Relaxed structures: Hf5TiN6

In Hf5TiN6, one N atom in 12 (site 4 of 4) was replaced by C, O or Cl. All runs used one cell of 24 atoms, in which the atoms and the lattice relaxed.

Hf5TiN6 (P2/m), relaxed in BEEF-vdW (VASP):
{"group": "P2/m", "cell": {"a": 5.517, "b": 3.188, "c": 7.788, "beta": 90.03}, "sites": [["Hf", "1c", 0, 0, 0.5], ["Hf", "2m", 0.3366, 0, 0.8272], ["Hf", "2n", 0.1699, 0.5, 0.1681], ["N", "1a", 0, 0, 0], ["N", "1e", 0.5, 0.5, 0], ["N", "2m", 0.3339, 0, 0.3372], ["N", "2n", 0.1671, 0.5, 0.6646], ["Ti", "1h", 0.5, 0.5, 0.5]]}

Hf5TiN6 (P2/m), relaxed in HSE06 (our DFT code):
{"group": "P2/m", "cell": {"a": 5.487, "b": 3.171, "c": 7.749, "beta": 90.01}, "sites": [["Hf", "1c", 0, 0, 0.5], ["Hf", "2m", 0.3368, 0, 0.8268], ["Hf", "2n", 0.1697, 0.5, 0.1683], ["N", "1a", 0, 0, 0], ["N", "1e", 0.5, 0.5, 0], ["N", "2m", 0.3351, 0, 0.3385], ["N", "2n", 0.168, 0.5, 0.6642], ["Ti", "1h", 0.5, 0.5, 0.5]]}

C substituting for N (site 4 of 4) in Hf5TiN6 (P2/m), 1 in 12, relaxed in r2SCAN (our DFT code):
{"group": "C2/m", "cell": {"a": 11.022, "b": 6.37, "c": 9.524, "beta": 125.33}, "sites": [["C", "2a", 0, 0, 0], ["Hf", "4i", 0.2449, 0, 0.8265], ["Hf", "4i", 0.2475, 0.5, 0.8283], ["Hf", "4i", 0.2497, 0, 0.4992], ["Hf", "8j", 0.0007, 0.2475, 0.8329], ["N", "2b", 0, 0.5, 0], ["N", "4e", 0.25, 0.25, 0], ["N", "4i", 0.0013, 0, 0.3382], ["N", "4i", 0.0023, 0.5, 0.3397], ["N", "8j", 0.2474, 0.2488, 0.6632], ["Ti", "4h", 0, 0.2463, 0.5]]}

C substituting for N (site 4 of 4) in Hf5TiN6 (P2/m), 1 in 12, relaxed in PBEsol (our DFT code):
{"group": "C2/m", "cell": {"a": 10.957, "b": 6.333, "c": 9.468, "beta": 125.32}, "sites": [["C", "2a", 0, 0, 0], ["Hf", "4i", 0.2458, 0, 0.8276], ["Hf", "4i", 0.2474, 0.5, 0.8286], ["Hf", "4i", 0.2496, 0, 0.4993], ["Hf", "8j", 0.0002, 0.2484, 0.832], ["N", "2b", 0, 0.5, 0], ["N", "4e", 0.25, 0.25, 0], ["N", "4i", 0.001, 0, 0.3391], ["N", "4i", 0.0021, 0.5, 0.3409], ["N", "8j", 0.2463, 0.2492, 0.6628], ["Ti", "4h", 0, 0.2477, 0.5]]}

C substituting for N (site 4 of 4) in Hf5TiN6 (P2/m), 1 in 12, relaxed in BEEF-vdW (VASP):
{"group": "C2/m", "cell": {"a": 11.06, "b": 6.393, "c": 9.555, "beta": 125.34}, "sites": [["C", "2a", 0, 0, 0], ["Hf", "4i", 0.245, 0, 0.8266], ["Hf", "4i", 0.2475, 0.5, 0.8283], ["Hf", "4i", 0.2498, 0, 0.4993], ["Hf", "8j", 0.0007, 0.2475, 0.8329], ["N", "2b", 0, 0.5, 0], ["N", "4e", 0.25, 0.25, 0], ["N", "4i", 0.0014, 0, 0.3376], ["N", "4i", 0.0024, 0.5, 0.3393], ["N", "8j", 0.2479, 0.249, 0.6635], ["Ti", "4h", 0, 0.2459, 0.5]]}

C substituting for N (site 4 of 4) in Hf5TiN6 (P2/m), 1 in 12, relaxed in HSE06 (our DFT code):
{"group": "C2/m", "cell": {"a": 11.006, "b": 6.36, "c": 9.505, "beta": 125.34}, "sites": [["C", "2a", 0, 0, 0], ["Hf", "4i", 0.2444, 0, 0.8259], ["Hf", "4i", 0.247, 0.5, 0.8279], ["Hf", "4i", 0.2496, 0, 0.4992], ["Hf", "8j", 0.0007, 0.2474, 0.8327], ["N", "2b", 0, 0.5, 0], ["N", "4e", 0.25, 0.25, 0], ["N", "4i", 0.0017, 0, 0.3392], ["N", "4i", 0.0025, 0.5, 0.3406], ["N", "8j", 0.2472, 0.249, 0.663], ["Ti", "4h", 0, 0.2451, 0.5]]}

O substituting for N (site 4 of 4) in Hf5TiN6 (P2/m), 1 in 12, relaxed in r2SCAN (our DFT code):
{"group": "C2/m", "cell": {"a": 11.006, "b": 6.357, "c": 9.509, "beta": 125.31}, "sites": [["Hf", "4i", 0.2386, 0.5, 0.8241], ["Hf", "4i", 0.2461, 0, 0.8284], ["Hf", "4i", 0.2497, 0, 0.5008], ["Hf", "8j", 0.0017, 0.2589, 0.8282], ["N", "2b", 0, 0.5, 0], ["N", "4e", 0.25, 0.25, 0], ["N", "4i", 0.0015, 0, 0.3356], ["N", "4i", 0.0033, 0.5, 0.3421], ["N", "8j", 0.2499, 0.2521, 0.6664], ["O", "2a", 0, 0, 0], ["Ti", "4h", 0, 0.2505, 0.5]]}

O substituting for N (site 4 of 4) in Hf5TiN6 (P2/m), 1 in 12, relaxed in PBEsol (our DFT code):
{"group": "C2/m", "cell": {"a": 10.94, "b": 6.317, "c": 9.459, "beta": 125.32}, "sites": [["Hf", "4i", 0.2402, 0.5, 0.8251], ["Hf", "4i", 0.2467, 0, 0.8291], ["Hf", "4i", 0.2498, 0, 0.5006], ["Hf", "8j", 0.0009, 0.257, 0.8278], ["N", "2b", 0, 0.5, 0], ["N", "4e", 0.25, 0.25, 0], ["N", "4i", 0.0012, 0, 0.3372], ["N", "4i", 0.0022, 0.5, 0.3418], ["N", "8j", 0.2482, 0.2514, 0.6652], ["O", "2a", 0, 0, 0], ["Ti", "4h", 0, 0.2483, 0.5]]}

O substituting for N (site 4 of 4) in Hf5TiN6 (P2/m), 1 in 12, relaxed in BEEF-vdW (VASP):
{"group": "C2/m", "cell": {"a": 11.051, "b": 6.383, "c": 9.542, "beta": 125.33}, "sites": [["Hf", "4i", 0.2387, 0.5, 0.824], ["Hf", "4i", 0.246, 0, 0.8283], ["Hf", "4i", 0.2496, 0, 0.5007], ["Hf", "8j", 0.0017, 0.2582, 0.8281], ["N", "2b", 0, 0.5, 0], ["N", "4e", 0.25, 0.25, 0], ["N", "4i", 0.0016, 0, 0.335], ["N", "4i", 0.0031, 0.5, 0.3414], ["N", "8j", 0.2497, 0.2481, 0.3335], ["O", "2a", 0, 0, 0], ["Ti", "4h", 0, 0.2483, 0.5]]}

O substituting for N (site 4 of 4) in Hf5TiN6 (P2/m), 1 in 12, relaxed in HSE06 (our DFT code):
{"group": "C2/m", "cell": {"a": 10.987, "b": 6.346, "c": 9.493, "beta": 125.33}, "sites": [["Hf", "4i", 0.2387, 0.5, 0.8239], ["Hf", "4i", 0.246, 0, 0.8283], ["Hf", "4i", 0.2496, 0, 0.5005], ["Hf", "8j", 0.0015, 0.2593, 0.8279], ["N", "2b", 0, 0.5, 0], ["N", "4e", 0.25, 0.25, 0], ["N", "4i", 0.0015, 0, 0.3369], ["N", "4i", 0.0035, 0.5, 0.3423], ["N", "8j", 0.2496, 0.2519, 0.6661], ["O", "2a", 0, 0, 0], ["Ti", "4h", 0, 0.2555, 0.5]]}

Cl substituting for N (site 4 of 4) in Hf5TiN6 (P2/m), 1 in 12, relaxed in r2SCAN (our DFT code):
{"group": "C2/m", "cell": {"a": 11.153, "b": 6.431, "c": 9.633, "beta": 125.15}, "sites": [["Cl", "2a", 0, 0, 0], ["Hf", "4i", 0.2224, 0.5, 0.8114], ["Hf", "4i", 0.2465, 0, 0.4972], ["Hf", "4i", 0.2479, 0, 0.8313], ["Hf", "8j", 0.0015, 0.276, 0.8163], ["N", "2b", 0, 0.5, 0], ["N", "4e", 0.25, 0.25, 0], ["N", "4i", 0.0001, 0, 0.6645], ["N", "4i", 0.0136, 0.5, 0.3611], ["N", "8j", 0.2496, 0.2498, 0.3336], ["Ti", "4h", 0, 0.2525, 0.5]]}

Cl substituting for N (site 4 of 4) in Hf5TiN6 (P2/m), 1 in 12, relaxed in PBEsol (our DFT code):
{"group": "C2/m", "cell": {"a": 11.082, "b": 6.391, "c": 9.565, "beta": 125.22}, "sites": [["Cl", "2a", 0, 0, 0], ["Hf", "4i", 0.225, 0.5, 0.8125], ["Hf", "4i", 0.2468, 0, 0.4976], ["Hf", "4i", 0.2483, 0, 0.8316], ["Hf", "8j", 0.0004, 0.2723, 0.8165], ["N", "2b", 0, 0.5, 0], ["N", "4e", 0.25, 0.25, 0], ["N", "4i", 0.0004, 0, 0.6633], ["N", "4i", 0.011, 0.5, 0.3583], ["N", "8j", 0.2487, 0.2497, 0.6653], ["Ti", "4h", 0, 0.2478, 0.5]]}

Cl substituting for N (site 4 of 4) in Hf5TiN6 (P2/m), 1 in 12, relaxed in BEEF-vdW (VASP):
{"group": "C2/m", "cell": {"a": 11.206, "b": 6.467, "c": 9.657, "beta": 125.23}, "sites": [["Cl", "2a", 0, 0, 0], ["Hf", "4i", 0.2225, 0.5, 0.8105], ["Hf", "4i", 0.2464, 0, 0.4973], ["Hf", "4i", 0.2481, 0, 0.8316], ["Hf", "8j", 0.001, 0.275, 0.8155], ["N", "2b", 0, 0.5, 0], ["N", "4e", 0.25, 0.25, 0], ["N", "4i", 0.0003, 0, 0.6661], ["N", "4i", 0.013, 0.5, 0.3602], ["N", "8j", 0.2491, 0.2498, 0.333], ["Ti", "4h", 0, 0.2478, 0.5]]}

Cl substituting for N (site 4 of 4) in Hf5TiN6 (P2/m), 1 in 12, relaxed in HSE06 (our DFT code):
{"group": "C2/m", "cell": {"a": 11.139, "b": 6.423, "c": 9.61, "beta": 125.2}, "sites": [["Cl", "2a", 0, 0, 0], ["Hf", "4i", 0.2228, 0.5, 0.8114], ["Hf", "4i", 0.2465, 0, 0.4969], ["Hf", "4i", 0.2478, 0, 0.8312], ["Hf", "8j", 0.0015, 0.2759, 0.8164], ["N", "2b", 0, 0.5, 0], ["N", "4e", 0.25, 0.25, 0], ["N", "4i", 0.0002, 0, 0.6636], ["N", "4i", 0.0134, 0.5, 0.3602], ["N", "8j", 0.2499, 0.25, 0.3337], ["Ti", "4h", 0, 0.2572, 0.5]]}
